Relaxed structures: Cu2ZnSnSe4

Biaxial strain was applied to Cu2ZnSnSe4 in the (001) plane. Positive strain is tensile. The atoms and the rest of the lattice relaxed, so that the only stress is the imposed one.

Cu2ZnSnSe4 (I-4), relaxed in PBEsol (Quantum ESPRESSO) (doubtful):
{"group": "I-4", "cell": {"a": 5.657, "c": 11.313}, "sites": [["Cu", "2a", 0, 0, 0], ["Cu", "2c", 0, 0.5, 0.25], ["Se", "8g", 0.2292, 0.2393, 0.1307], ["Sn", "2b", 0, 0, 0.5], ["Zn", "2d", 0, 0.5, 0.75]]}

Cu2ZnSnSe4 (I-4), relaxed in RPBE+D3 (VASP):
{"group": "I-4", "cell": {"a": 5.701, "c": 11.384}, "sites": [["Cu", "2a", 0, 0, 0], ["Cu", "2c", 0, 0.5, 0.25], ["Se", "8g", 0.2319, 0.2406, 0.13], ["Sn", "2b", 0, 0, 0.5], ["Zn", "2d", 0, 0.5, 0.75]]}

Cu2ZnSnSe4 (I-4), relaxed in PBE+D3(BJ) (SIESTA):
{"group": "I-4", "cell": {"a": 5.737, "c": 11.499}, "sites": [["Cu", "2a", 0, 0, 0], ["Cu", "2c", 0, 0.5, 0.25], ["Se", "8g", 0.2308, 0.2391, 0.1307], ["Sn", "2b", 0, 0, 0.5], ["Zn", "2d", 0, 0.5, 0.75]]}

Cu2ZnSnSe4 (I-4), -0.75% biaxial strain in the (001) plane, relaxed in r2SCAN (VASP):
{"group": "I-4", "cell": {"a": 5.657, "c": 11.491}, "sites": [["Cu", "2a", 0, 0, 0], ["Cu", "2c", 0, 0.5, 0.25], ["Se", "8g", 0.2329, 0.2408, 0.1298], ["Sn", "2b", 0, 0, 0.5], ["Zn", "2d", 0, 0.5, 0.75]]}

Cu2ZnSnSe4 (I-4), -0.75% biaxial strain in the (001) plane, relaxed in PBE+D3(BJ) (SIESTA):
{"group": "I-4", "cell": {"a": 5.693, "c": 11.623}, "sites": [["Cu", "2a", 0, 0, 0], ["Cu", "2c", 0, 0.5, 0.25], ["Se", "8g", 0.2304, 0.2389, 0.1306], ["Sn", "2b", 0, 0, 0.5], ["Zn", "2d", 0, 0.5, 0.75]]}

Cu2ZnSnSe4 (I-4), -1.5% biaxial strain in the (001) plane, relaxed in r2SCAN (VASP):
{"group": "I-4", "cell": {"a": 5.614, "c": 11.596}, "sites": [["Cu", "2a", 0, 0, 0], ["Cu", "2c", 0, 0.5, 0.25], ["Se", "8g", 0.2324, 0.2406, 0.1297], ["Sn", "2b", 0, 0, 0.5], ["Zn", "2d", 0, 0.5, 0.75]]}

Cu2ZnSnSe4 (I-4), -1.5% biaxial strain in the (001) plane, relaxed in PBEsol (Quantum ESPRESSO) (doubtful):
{"group": "I-4", "cell": {"a": 5.574, "c": 11.539}, "sites": [["Cu", "2a", 0, 0, 0], ["Cu", "2c", 0, 0.5, 0.25], ["Se", "8g", 0.2285, 0.2389, 0.1305], ["Sn", "2b", 0, 0, 0.5], ["Zn", "2d", 0, 0.5, 0.75]]}

Cu2ZnSnSe4 (I-4), -1.5% biaxial strain in the (001) plane, relaxed in PBE+D3(BJ) (SIESTA):
{"group": "I-4", "cell": {"a": 5.65, "c": 11.74}, "sites": [["Cu", "2a", 0, 0, 0], ["Cu", "2c", 0, 0.5, 0.25], ["Se", "8g", 0.23, 0.2387, 0.1305], ["Sn", "2b", 0, 0, 0.5], ["Zn", "2d", 0, 0.5, 0.75]]}

Cu2ZnSnSe4 (I-4), -2.25% biaxial strain in the (001) plane, relaxed in r2SCAN (VASP):
{"group": "I-4", "cell": {"a": 5.571, "c": 11.699}, "sites": [["Cu", "2a", 0, 0, 0], ["Cu", "2c", 0, 0.5, 0.25], ["Se", "8g", 0.232, 0.2404, 0.1296], ["Sn", "2b", 0, 0, 0.5], ["Zn", "2d", 0, 0.5, 0.75]]}

Cu2ZnSnSe4 (I-4), -2.25% biaxial strain in the (001) plane, relaxed in PBEsol (Quantum ESPRESSO) (doubtful):
{"group": "I-4", "cell": {"a": 5.532, "c": 11.641}, "sites": [["Cu", "2a", 0, 0, 0], ["Cu", "2c", 0, 0.5, 0.25], ["Se", "8g", 0.2281, 0.2386, 0.1304], ["Sn", "2b", 0, 0, 0.5], ["Zn", "2d", 0, 0.5, 0.75]]}

Cu2ZnSnSe4 (I-4), -2.25% biaxial strain in the (001) plane, relaxed in RPBE+D3 (VASP):
{"group": "I-4", "cell": {"a": 5.573, "c": 11.715}, "sites": [["Cu", "2a", 0, 0, 0], ["Cu", "2c", 0, 0.5, 0.25], ["Se", "8g", 0.2307, 0.24, 0.1297], ["Sn", "2b", 0, 0, 0.5], ["Zn", "2d", 0, 0.5, 0.75]]}

Cu2ZnSnSe4 (I-4), -2.25% biaxial strain in the (001) plane, relaxed in PBE+D3(BJ) (SIESTA):
{"group": "I-4", "cell": {"a": 5.607, "c": 11.86}, "sites": [["Cu", "2a", 0, 0, 0], ["Cu", "2c", 0, 0.5, 0.25], ["Se", "8g", 0.2296, 0.2386, 0.1303], ["Sn", "2b", 0, 0, 0.5], ["Zn", "2d", 0, 0.5, 0.75]]}

Cu2ZnSnSe4 (I-4), -2.25% biaxial strain in the (001) plane, other dimensions held, relaxed in r2SCAN (VASP):
{"group": "I-4", "cell": {"a": 5.571, "c": 11.386}, "sites": [["Cu", "2a", 0, 0, 0], ["Cu", "2c", 0, 0.5, 0.25], ["Se", "8g", 0.2318, 0.2399, 0.13], ["Sn", "2b", 0, 0, 0.5], ["Zn", "2d", 0, 0.5, 0.75]]}

Cu2ZnSnSe4 (I-4), -2.25% biaxial strain in the (001) plane, other dimensions held, relaxed in PBEsol (Quantum ESPRESSO) (doubtful):
{"group": "I-4", "cell": {"a": 5.532, "c": 11.309}, "sites": [["Cu", "2a", 0, 0, 0], ["Cu", "2c", 0, 0.5, 0.25], ["Se", "8g", 0.2282, 0.2383, 0.1308], ["Sn", "2b", 0, 0, 0.5], ["Zn", "2d", 0, 0.5, 0.75]]}

Cu2ZnSnSe4 (I-4), -2.25% biaxial strain in the (001) plane, other dimensions held, relaxed in PBE+D3(BJ) (SIESTA):
{"group": "I-4", "cell": {"a": 5.607, "c": 11.501}, "sites": [["Cu", "2a", 0, 0, 0], ["Cu", "2c", 0, 0.5, 0.25], ["Se", "8g", 0.2298, 0.2384, 0.1307], ["Sn", "2b", 0, 0, 0.5], ["Zn", "2d", 0, 0.5, 0.75]]}
